Relaxed structures: NaScO2

Hydrostatic pressure was applied to NaScO2. The atoms and the lattice relaxed at each pressure.

NaScO2 (I41/amd), at 1.5 GPa, relaxed in PBEsol (VASP):
{"group": "I4_1/amd", "origin": 2, "cell": {"a": 4.374, "c": 9.291}, "sites": [["Na", "4a", 0, 0.25, 0.875], ["O", "8e", 0, 0.25, 0.1511], ["Sc", "4b", 0, 0.25, 0.375]]}

NaScO2 (I41/amd), at 3 GPa, relaxed in PBEsol (VASP):
{"group": "I4_1/amd", "origin": 2, "cell": {"a": 4.361, "c": 9.238}, "sites": [["Na", "4a", 0, 0.25, 0.875], ["O", "8e", 0, 0.25, 0.1503], ["Sc", "4b", 0, 0.25, 0.375]]}

NaScO2 (I41/amd), at 4.5 GPa, relaxed in PBEsol (VASP):
{"group": "I4_1/amd", "origin": 2, "cell": {"a": 4.349, "c": 9.188}, "sites": [["Na", "4a", 0, 0.25, 0.875], ["O", "8e", 0, 0.25, 0.1495], ["Sc", "4b", 0, 0.25, 0.375]]}

NaScO2 (I41/amd), at 6 GPa, relaxed in PBEsol (VASP):
{"group": "I4_1/amd", "origin": 2, "cell": {"a": 4.338, "c": 9.142}, "sites": [["Na", "4a", 0, 0.25, 0.875], ["O", "8e", 0, 0.25, 0.1487], ["Sc", "4b", 0, 0.25, 0.375]]}
